Relaxed structures: HfTiMo2Si4

Films of HfTiMo2Si4 with (100) faces were cut to different thicknesses. Each has the bulk's composition, and bare surfaces. Indices refer to the conventional cell of the ordered crystal (C2/m). The in-plane lattice was held at the bulk's, and all atoms relaxed.

HfTiMo2Si4 (C2/m), relaxed in PBEsol:
{"group": "C2/m", "cell": {"a": 12.654, "b": 4.075, "c": 4.723, "beta": 98.23}, "sites": [["Hf", "2d", 0, 0.5, 0.5], ["Mo", "4i", 0.2192, 0, 0.2418], ["Si", "4i", 0.1243, 0.5, 0.0352], ["Si", "4i", 0.1492, 0, 0.7043], ["Ti", "2a", 0, 0, 0]]}

The (100) surface of HfTiMo2Si4 (C2/m), 6.3 Å film, relaxed in r2SCAN:
8
Lattice="4.0757 0 0 0 4.7608 0 0 0 18.4923" pbc="T T F"
Mo 2.038 2.85 6.865
Si 2.038 0.532 7.199
Si 0 3.854 7.653
Hf 0 1.472 9.246
Ti 2.038 3.853 9.246
Si 0 3.852 10.84
Si 2.038 2.412 11.293
Mo 2.038 0.095 11.627

The (100) surface of HfTiMo2Si4 (C2/m), 6.3 Å film, relaxed in PBEsol:
8
Lattice="4.0745 0 0 0 4.7234 0 0 0 18.4923" pbc="T T F"
Mo 2.037 2.836 6.871
Si 2.037 0.535 7.211
Si 0 3.824 7.669
Hf 0 1.461 9.246
Ti 2.037 3.822 9.246
Si 0 3.821 10.823
Si 2.037 2.387 11.282
Mo 2.037 0.085 11.621

The (100) surface of HfTiMo2Si4 (C2/m), 12.5 Å film, relaxed in r2SCAN:
16
Lattice="4.0757 0 0 0 4.7608 0 0 0 24.7562" pbc="T T F"
Mo 2.038 2.901 6.793
Si 2.038 0.606 7.335
Si 0 3.875 7.588
Ti 2.038 3.721 9.184
Hf 0 1.407 9.297
Si 0 3.735 10.787
Si 2.038 2.171 11.156
Mo 2.038 4.593 11.975
Mo 0 2.204 12.781
Si 0 4.626 13.6
Si 2.038 3.062 13.969
Hf 2.038 0.63 15.46
Ti 0 3.076 15.572
Si 2.038 2.922 17.169
Si 0 1.43 17.421
Mo 0 3.897 17.963

The (100) surface of HfTiMo2Si4 (C2/m), 12.5 Å film, relaxed in PBEsol:
16
Lattice="4.0745 0 0 0 4.7234 0 0 0 24.7562" pbc="T T F"
Mo 2.037 2.929 6.825
Si 2.037 0.652 7.378
Si 0 3.88 7.632
Ti 2.037 3.728 9.209
Hf 0 1.432 9.32
Si 0 3.757 10.797
Si 2.037 2.157 11.15
Mo 2.037 4.566 12.003
Mo 0 2.178 12.754
Si 0 4.586 13.606
Si 2.037 2.987 13.959
Hf 2.037 0.589 15.437
Ti 0 3.016 15.547
Si 2.037 2.864 17.124
Si 0 1.368 17.378
Mo 0 3.815 17.932

The (100) surface of HfTiMo2Si4 (C2/m), 18.8 Å film, relaxed in r2SCAN:
24
Lattice="4.0757 0 0 0 4.7608 0 0 0 31.0201" pbc="T T F"
Mo 2.038 2.873 6.764
Si 2.038 0.579 7.309
Si 0 3.852 7.554
Ti 2.038 3.694 9.157
Hf 0 1.381 9.253
Si 0 3.704 10.764
Si 2.038 2.134 11.122
Mo 2.038 4.554 11.956
Mo 0 2.168 12.769
Si 0 4.593 13.606
Si 2.038 3.018 13.941
Hf 2.038 0.564 15.51
Ti 0 2.945 15.51
Si 2.038 2.871 17.079
Si 0 1.296 17.414
Mo 0 3.721 18.251
Mo 2.038 1.335 19.064
Si 2.038 3.755 19.898
Si 0 2.185 20.256
Hf 0 4.508 21.767
Ti 2.038 2.195 21.863
Si 0 2.038 23.466
Si 2.038 0.55 23.711
Mo 2.038 3.016 24.256

The (100) surface of HfTiMo2Si4 (C2/m), 18.8 Å film, relaxed in PBEsol:
24
Lattice="4.0745 0 0 0 4.7234 0 0 0 31.0201" pbc="T T F"
Mo 2.037 2.934 6.828
Si 2.037 0.656 7.374
Si 0 3.891 7.629
Ti 2.037 3.739 9.213
Hf 0 1.446 9.302
Si 0 3.764 10.803
Si 2.037 2.159 11.143
Mo 2.037 4.567 12.008
Mo 0 2.174 12.769
Si 0 4.586 13.638
Si 2.037 2.977 13.956
Hf 2.037 0.56 15.51
Ti 0 2.921 15.51
Si 2.037 2.866 17.064
Si 0 1.256 17.382
Mo 0 3.669 18.252
Mo 2.037 1.276 19.012
Si 2.037 3.684 19.877
Si 0 2.079 20.218
Hf 0 4.397 21.718
Ti 2.037 2.103 21.807
Si 0 1.951 23.391
Si 2.037 0.464 23.646
Mo 2.037 2.909 24.192
